Relaxed structures: MgCd4SSe4

In MgCd4SSe4, every Cd atom was replaced by Zn or Hg. Each began in the structure of MgCd4SSe4, and the atoms and the lattice relaxed within its symmetry.

MgZn4SSe4 (Imm2), held on the lattice of MgCd4SSe4, relaxed in PBEsol (VASP):
{"group": "Imm2", "cell": {"a": 4.257, "b": 4.26, "c": 29.814}, "sites": [["Mg", "2a", 0, 0, 0.1957], ["S", "2b", 0, 0.5, 0.6453], ["Se", "2b", 0, 0.5, 0.0507], ["Se", "2b", 0, 0.5, 0.252], ["Se", "2b", 0, 0.5, 0.4512], ["Se", "2b", 0, 0.5, 0.8516], ["Zn", "2a", 0, 0, 0.0008], ["Zn", "2a", 0, 0, 0.4012], ["Zn", "2a", 0, 0, 0.6], ["Zn", "2a", 0, 0, 0.8015]]}
